Computed properties of CoCuMo2 (P4/mmm)

This crystal was modelled from CoCuAl2 (P4/mmm; itself made from NiAl by substitution) by replacing Al by Mo.

PBEsol: plane-wave DFT (VASP), gave the structure
SevenNet-0: machine-learned potential, relaxed for itself

Computing times, on virtual CPUs of a shared server
Method | k-points | One run
PBEsol (VASP) | 13×13×6 | 69 s on 1 CPU
LAK (VASP) | 13×13×6 | 3.9 min on 1 CPU
SevenNet-0 | n/a | under 1 s on 1 CPU
One run is the wall time to compute the 4-atom cell from scratch, at fixed geometry with those k-points, plus any analysis of its bands, orbitals and charges, which differs between methods.

The cell's proportions changed by 37% as it relaxed. In a related crystal, the Drude plasma energy (mean over directions) still moved with a finer grid through the Fermi surface. The properties listed below are for a state with no moment on Co. The plasma energy is the unscreened one, from the bands' slopes on the Fermi surface, which was sampled on a fine grid of its own, and not on the k-mesh. It is not the plasmon's energy, which is shifted by transitions between bands. Among metals that have been measured, Drude fits to optical data mostly come within 10% of such values for simple and noble metals. They are up to about 40% lower for transition metals and their compounds, and lower still for strongly correlated ones. The mean over directions is a root mean square, and can be far from the value in any one direction: here the values in the basal plane and along c differ by a factor of up to 1.6. The product ρλ of resistivity and mean free path follows from the Fermi surface alone, which was sampled on a fine grid of its own, and not on the k-mesh. It assumes one mean free path λ for all electrons, and gives neither ρ nor λ by itself. The smaller it is, the less resistivity a thin film's or wire's surfaces add. As a guide to real films it is rough: among metals that have been measured, fits to resistivity against thickness match it for some, and are larger for most, at times tenfold. The mean over directions is a harmonic one, and can be far from the value in any one direction: here the values in the basal plane and along c differ by a factor of up to 2.1.

{"space_group": "P4/mmm (No. 123)", "abc_angstrom": [2.614, 2.614, 7.594], "angles": [90, 90, 90], "sites": [["Mo", "2h", 0.5, 0.5, 0.2391], ["Co", "1a", 0, 0, 0], ["Cu", "1b", 0, 0, 0.5]]}

Formation energy (eV/atom): PBEsol gives 0.152, SevenNet-0 gives 0.085
Volume per atom (Å³): PBEsol gives 12.97, SevenNet-0 gives 13.13
Drude plasma energy (mean over directions), in eV: PBEsol gives 6.34
Resistivity times mean free path, ρλ (mean over directions), in 10⁻¹⁶ Ω m²: PBEsol gives 6.40

It has no band gap in PBEsol, and the states at the Fermi level are mainly Mo d and Co d. The force field EAM has no result, as it relaxes the crystal to another structure.

At 0 K, PBEsol finds no imaginary vibration at the zone centre. In PBEsol it is unstable against its elements.